Relaxed structures: Sn2Ge3Si7

In Sn2Ge3Si7, one Ge atom in 9 (next to 2 Ge and 2 Si) was replaced by Al, Ga or As. All runs used one cell of 36 atoms, in which the atoms and the lattice relaxed.

Al substituting for Ge (next to 2 Ge and 2 Si) in Sn2Ge3Si7 (Cm), 1 in 9, relaxed in r2SCAN:
36
Lattice="-6.6612 -6.0157 0.0179 6.6612 -6.0157 -0.0179 -4.8723 0 10.3636" pbc="T T T"
Si 4.195 -6.016 0.42
Si -2.485 -8.02 0.455
Si -2.485 -4.011 0.455
Al 1.819 -6.016 0.826
Ge -4.829 -8.029 0.866
Ge -4.829 -4.002 0.866
Ge 1.325 -8.009 2.201
Ge -5.333 -6.016 2.207
Ge 1.325 -4.022 2.201
Sn -1.247 -8.039 2.688
Sn -7.915 -6.016 2.691
Sn -1.247 -3.992 2.688
Si -1.966 -10.035 4.101
Si -1.938 -6.016 4.088
Si -1.966 -1.997 4.101
Si 2.349 -8.031 4.401
Si -4.282 -6.016 4.417
Si 2.349 -4.001 4.401
Si -4.932 -8.023 5.606
Si 1.721 -6.016 5.587
Si -4.932 -4.008 5.606
Si -0.633 -10.028 6.03
Si -0.63 -6.016 6.033
Si -0.633 -2.003 6.03
Si -1.25 -8.021 7.171
Si -7.924 -6.016 7.188
Si -1.25 -4.011 7.171
Ge -3.622 -8.01 7.678
Ge 3.035 -6.016 7.681
Ge -3.622 -4.021 7.678
Si -4.095 -10.011 9.001
Si -4.105 -6.016 8.971
Si -4.095 -2.02 9.001
Sn -6.637 -10.027 9.424
Sn -6.646 -6.016 9.415
Sn -6.637 -2.004 9.424

Al substituting for Ge (next to 2 Ge and 2 Si) in Sn2Ge3Si7 (Cm), 1 in 9, relaxed in PBEsol:
36
Lattice="-6.6444 -6.0026 0.0182 6.6444 -6.0026 -0.0182 -4.8605 0 10.3412" pbc="T T T"
Si 4.183 -6.003 0.42
Si -2.476 -8.002 0.454
Si -2.476 -4.003 0.454
Al 1.808 -6.003 0.819
Ge 1.825 -2.011 0.846
Ge -4.82 -3.992 0.864
Ge 1.325 -7.989 2.199
Ge -5.317 -6.003 2.204
Ge 1.325 -4.016 2.199
Sn -1.244 -8.023 2.687
Sn -7.896 -6.003 2.689
Sn -1.244 -3.982 2.687
Si -1.965 -10.014 4.098
Si -1.935 -6.003 4.083
Si -1.965 -1.991 4.098
Si 2.34 -8.012 4.396
Si -4.273 -6.003 4.411
Si 2.34 -3.993 4.396
Si -4.922 -8.005 5.592
Si 1.714 -6.003 5.575
Si -4.922 -4 5.592
Si -0.628 -10.006 6.019
Si -0.626 -6.003 6.022
Si -0.628 -1.999 6.019
Si -1.246 -8.003 7.152
Si -7.905 -6.003 7.17
Si -1.246 -4.002 7.152
Ge -3.613 -7.994 7.656
Ge 3.025 -6.003 7.661
Ge -3.613 -4.012 7.656
Si -4.092 -6.003 8.946
Si -4.082 -9.989 8.979
Si -4.082 -2.017 8.979
Sn -6.618 -10.005 9.401
Sn -6.628 -6.003 9.391
Sn -6.618 -2 9.401

Ga substituting for Ge (next to 2 Ge and 2 Si) in Sn2Ge3Si7 (Cm), 1 in 9, relaxed in r2SCAN:
36
Lattice="-6.6612 -6.0056 0.0189 6.6612 -6.0056 -0.0189 -4.8737 0 10.3543" pbc="T T T"
Si 4.166 -6.006 0.43
Si -2.487 -8.008 0.456
Si -2.487 -4.004 0.456
Ge 1.832 -9.996 0.844
Ga 1.824 -6.006 0.812
Ge 1.832 -2.015 0.844
Ge 1.328 -7.976 2.184
Ge -5.336 -6.006 2.204
Ge 1.328 -4.035 2.184
Sn -1.243 -8.021 2.683
Sn -1.243 -3.99 2.683
Sn -1.256 0 2.668
Si -1.963 -10.016 4.097
Si -1.942 -6.006 4.086
Si -1.963 -1.995 4.097
Si 2.353 -8.014 4.389
Si -4.285 -6.006 4.412
Si 2.353 -3.998 4.389
Si -4.933 -8.01 5.601
Si 1.722 -6.006 5.581
Si -4.933 -4.001 5.601
Si -0.632 -10.01 6.026
Si -0.631 -6.006 6.028
Si -0.632 -2.001 6.026
Si -1.253 -8.007 7.167
Si -7.922 -6.006 7.184
Si -1.253 -4.004 7.167
Ge -3.623 -7.994 7.679
Ge 3.037 -6.006 7.673
Ge -3.623 -4.017 7.679
Si -4.099 -9.997 8.994
Si -4.1 -6.006 8.991
Si -4.099 -2.014 8.994
Sn -6.641 -10.016 9.42
Sn -6.644 -6.006 9.409
Sn -6.641 -1.995 9.42

Ga substituting for Ge (next to 2 Ge and 2 Si) in Sn2Ge3Si7 (Cm), 1 in 9, relaxed in PBEsol:
36
Lattice="-6.6441 -5.9945 0.019 6.6441 -5.9945 -0.019 -4.8615 0 10.3284" pbc="T T T"
Si 4.154 -5.995 0.428
Si -2.477 -7.993 0.454
Si -2.477 -3.996 0.454
Ge 1.824 -9.977 0.843
Ga 1.814 -5.995 0.807
Ge 1.824 -2.012 0.843
Ge 1.327 -7.958 2.179
Ge -5.321 -5.995 2.201
Ge 1.327 -4.031 2.179
Sn -1.241 -8.008 2.682
Sn -1.241 -3.981 2.682
Sn -1.254 0 2.665
Si -1.962 -9.999 4.091
Si -1.939 -5.995 4.079
Si -1.962 -1.991 4.091
Si 2.342 -7.998 4.382
Si -4.277 -5.995 4.405
Si 2.342 -3.991 4.382
Si -4.922 -7.995 5.585
Si 1.716 -5.995 5.566
Si -4.922 -3.994 5.585
Si -0.628 -9.992 6.012
Si -0.626 -5.995 6.014
Si -0.628 -1.997 6.012
Si -1.248 -7.992 7.145
Si -1.248 -3.997 7.145
Si -7.901 -5.995 7.162
Ge -3.614 -7.979 7.655
Ge 3.027 -5.995 7.65
Ge -3.614 -4.01 7.655
Si -4.085 -9.978 8.969
Si -4.086 -5.995 8.965
Si -4.085 -2.011 8.969
Sn -6.621 -9.998 9.394
Sn -6.625 -5.995 9.383
Sn -6.621 -1.991 9.394

As substituting for Ge (next to 2 Ge and 2 Si) in Sn2Ge3Si7 (Cm), 1 in 9, relaxed in r2SCAN:
36
Lattice="-6.6366 -6.0439 -0.0011 6.6366 -6.0439 0.0011 -4.8248 0 10.3312" pbc="T T T"
Si -2.462 -8.054 0.439
Si 4.149 -6.044 0.436
Si -2.462 -4.034 0.439
Ge -4.8 -8.038 0.811
As 1.802 -6.044 0.829
Ge -4.8 -4.05 0.811
Ge 1.333 -8.12 2.221
Ge -5.332 -6.044 2.188
Ge 1.333 -3.968 2.221
Sn -1.256 -8.053 2.678
Sn 5.359 -6.044 2.683
Sn -1.256 -4.034 2.678
Si -1.91 -10.069 4.088
Si -1.922 -6.044 4.085
Si -1.91 -2.019 4.088
Si -4.244 -10.073 4.425
Si -4.267 -6.044 4.396
Si -4.244 -2.014 4.425
Si -4.9 -8.056 5.574
Si 1.74 -6.044 5.587
Si -4.9 -4.032 5.574
Si -0.606 -10.075 6.024
Si -0.615 -6.044 6.024
Si -0.606 -2.012 6.024
Si -1.22 -8.063 7.142
Si -7.847 -6.044 7.149
Si -1.22 -4.025 7.142
Ge -3.58 -8.076 7.662
Ge -10.212 -6.044 7.669
Ge -3.58 -4.012 7.662
Si -4.059 -6.044 8.93
Si -4.079 -10.083 8.971
Si -4.079 -2.004 8.971
Sn 0.01 -8.064 9.387
Sn -6.595 -6.044 9.392
Sn 0.01 -4.023 9.387

As substituting for Ge (next to 2 Ge and 2 Si) in Sn2Ge3Si7 (Cm), 1 in 9, relaxed in PBEsol:
36
Lattice="-6.6202 -6.0367 -0.0033 6.6202 -6.0367 0.0033 -4.8095 0 10.2934" pbc="T T T"
Si -2.453 -8.044 0.436
Si 4.141 -6.037 0.436
Si -2.453 -4.029 0.436
Ge -4.79 -8.027 0.803
As 1.794 -6.037 0.832
Ge -4.79 -4.047 0.803
Ge 1.333 -8.111 2.214
Ge -5.318 -6.037 2.181
Ge 1.333 -3.963 2.214
Sn -1.252 -8.043 2.673
Sn 5.344 -6.037 2.681
Sn -1.252 -4.031 2.673
Si -1.905 -10.056 4.079
Si -1.92 -6.037 4.076
Si -1.905 -2.017 4.079
Si -4.234 -10.063 4.414
Si -4.259 -6.037 4.385
Si -4.234 -2.011 4.414
Si -4.887 -8.045 5.552
Si 1.736 -6.037 5.566
Si -4.887 -4.028 5.552
Si -7.219 -8.046 6.003
Si -0.609 -6.037 6.006
Si -7.219 -4.028 6.003
Si -1.214 -8.054 7.11
Si -7.823 -6.037 7.117
Si -1.214 -4.02 7.11
Ge -3.569 -8.068 7.631
Ge -10.185 -6.037 7.634
Ge -3.569 -4.005 7.631
Si -4.066 -10.073 8.932
Si -4.043 -6.037 8.894
Si -4.066 -2 8.932
Sn 0.012 -8.054 9.35
Sn 0.012 -4.019 9.35
Sn -6.573 -6.037 9.354
